Relaxed structures: IrIn

Biaxial strain was applied to IrIn in the (001) plane. Positive strain is tensile. The atoms and the rest of the lattice relaxed, so that the only stress is the imposed one.

IrIn (Pm-3m), unstable to distortion according to a learned potential, relaxed in PBE (Quantum ESPRESSO):
{"group": "Pm-3m", "cell": {"a": 3.257}, "sites": [["In", "1a", 0, 0, 0], ["Ir", "1b", 0.5, 0.5, 0.5]]}

IrIn (Pm-3m), +1% biaxial strain in the (001) plane, relaxed in PBE (Quantum ESPRESSO):
{"group": "P4/mmm", "cell": {"a": 3.289, "c": 3.187}, "sites": [["In", "1a", 0, 0, 0], ["Ir", "1d", 0.5, 0.5, 0.5]]}

IrIn (Pm-3m), +2% biaxial strain in the (001) plane, relaxed in PBE (Quantum ESPRESSO):
{"group": "P4/mmm", "cell": {"a": 3.322, "c": 3.147}, "sites": [["In", "1a", 0, 0, 0], ["Ir", "1d", 0.5, 0.5, 0.5]]}

IrIn (Pm-3m), +3% biaxial strain in the (001) plane, relaxed in PBE (Quantum ESPRESSO):
{"group": "P4/mmm", "cell": {"a": 3.354, "c": 3.114}, "sites": [["In", "1a", 0, 0, 0], ["Ir", "1d", 0.5, 0.5, 0.5]]}

IrIn (Pm-3m), +3% biaxial strain in the (001) plane, other dimensions held, relaxed in PBE (Quantum ESPRESSO):
{"group": "P4/mmm", "cell": {"a": 3.354, "c": 3.257}, "sites": [["In", "1a", 0, 0, 0], ["Ir", "1d", 0.5, 0.5, 0.5]]}
